Computed properties of FeCuZn6 (P4/mmm)

FeCuZn6 was modelled from MnCuZn6 (P4/mmm) by replacing Mn by Fe.

Method
Our DFT code relaxed the cell in r2SCAN, with our DFT code's soft PAW datasets, plane waves to 500 eV, Gaussian smearing of 0.1 eV. A copy was also relaxed with the hybrid HSE06 (our DFT code) and PBEsol (our DFT code).

Computing times, on virtual CPUs of a shared Intel Xeon server
Method | k-points | One run
r2SCAN (our DFT code) | 9×9×5 | 2.1 min on 1 CPU
PBEsol (our DFT code) | 9×9×5 | 96 s on 1 CPU
TASK (VASP) | 9×9×5 | not given
r2SCAN+rVV10 (our DFT code) | 9×9×5 | 89 s on 1 CPU
HSE06 (our DFT code) | 7×7×4 | 2 min on 6 CPUs
PBEsol+DMFT (w2dynamics) | 12×12×6 | not given
One run is the wall time to compute the 8-atom cell from scratch, at fixed geometry with those k-points, plus any analysis of its bands, orbitals and charges, which differs between methods. DMFT's k-points and times are for primitive cells, which can have fewer atoms, and one run covers its bands and all the iterations of its loop.

r2SCAN tends to overstate a metal's moments. HSE06 tends to make a metal's bands too wide and its moments too large, so a GGA is often nearer to measurement. The density of states is a broadened average over interpolated bands, and can be 20% or more from the value at the Fermi level itself. Bulk FeCuZn6 was computed with parallel spins. At its relaxed geometry under PBEsol, the lower of two antiparallel starts ends about 40 meV per magnetic atom lower, so the moment, gap and stability given are not the ground state's. That test may not hold for r2SCAN, which finds much larger moments.

Structure
The crystal is tetragonal (P4/mmm). Its primitive cell in POSCAR format:
FeCuZn6
1.0
-3.7453 0 0
0 -3.7453 0
0 0 7.4868
Fe Cu Zn
1 1 6
Direct
0 0 0
0 0 0.5
0.5 0.5 0
0.5 0.5 0.5
0 0.5 0.2508
0 0.5 0.7492
0.5 0 0.2508
0.5 0 0.7492

Properties
Property | Method and value
Formation energy (eV/atom) | r2SCAN gives −0.017, HSE06 gives −0.008, PBEsol gives −0.021
Spin moment per atom (μB) | r2SCAN gives 0.28, HSE06 gives 0.30, PBEsol gives 0.21
Volume per atom (Å³) | r2SCAN gives 13.13, HSE06 gives 13.86, PBEsol gives 12.80
Bulk modulus (GPa) | HSE06 gives 94, PBEsol gives 123
Density of states at E_F (states/eV per atom) | r2SCAN gives 0.35, HSE06 gives 0.25, PBEsol gives 0.47

It has no band gap in r2SCAN, and the states at the Fermi level are mainly Fe d and Zn p. It has none in HSE06 either. The hybrid HISS in our DFT code has no result, as it relaxes the crystal to another structure. Dynamical mean-field theory (PBEsol+DMFT in w2dynamics; U = 6.6 eV and J = 0.82 eV on Fe d) describes the paramagnet at 600 K. Such results depend on U and J. The paramagnet is a metal whose quasiparticles are damped, so its mass enhancement is rough. It has a mass enhancement of 5.4 and unscreened d moments of up to 1.6 μB.

Stability
At 0 K, r2SCAN finds no imaginary vibration at the zone centre.